Tetragonal NbV3Ir4 from first principles

This crystal was derived from NbIr (P4/mmm) by replacing 75% of the Nb by V in an ordered pattern.

The geometry is from r2SCAN (VASP, 500 eV cutoff) under symmetry constraints. Single-point runs followed with RPA@r2SCAN (VASP). Values from PBEsol (GPAW) and the machine-learned potential PET-OMAD-S follow a separate relaxation.

Computing times, on virtual CPUs of a shared Intel Xeon server
Method | k-points | One run
r2SCAN (VASP) | 10×10×10 | not given
r2SCAN (GPAW) | 10×10×10 | 4.9 min on 8 CPUs
PBEsol (GPAW) | 10×10×10 | 2.2 min on 8 CPUs
RPA@r2SCAN (VASP) | n/a | not given
PET-OMAD-S | n/a | under 1 s on 1 CPU
One run is the wall time to compute the 8-atom cell from scratch, at fixed geometry with those k-points, plus any analysis of its bands, orbitals and charges, which differs between methods. The RPA's time for a cell covers about twenty starts of its program, on the primitive cell and several k-meshes, which count as one run.

A machine-learned potential finds that this structure, once disturbed, distorts and gains at least 8 meV per atom. The RPA's numerical error is about 5 meV per atom in a crystal with a clear gap and 15 in one without, or at times three times that, so it doesn't resolve smaller differences. The density of states is a broadened average over interpolated bands, and can be 20% or more from the value at the Fermi level itself.

{"space_group": "I4/mmm (No. 139)", "abc_angstrom": [5.548, 5.548, 7.425], "angles": [90, 90, 90], "sites": [["V", "4c", 0, 0.5, 0], ["Nb", "2a", 0, 0, 0], ["V", "2b", 0, 0, 0.5], ["Ir", "8f", 0.25, 0.25, 0.25]]}

Property | r2SCAN | PBEsol | RPA@r2SCAN | PET-OMAD-S
Formation energy (eV/atom) | −0.550 | −0.474 | −0.544 | −0.474
Volume per atom (Å³) | 14.29 | 14.03 | n/a | 14.02
Bulk modulus (GPa) | n/a | n/a | n/a | 274
Density of states within 0.4 eV of E_F (states/eV per atom) | 0.99 | 1.03 | n/a | n/a

It has no band gap in r2SCAN, and the states at the Fermi level are mainly V d and Ir d.

At 0 K, PET-OMAD-S finds a vibration that is very soft or unstable.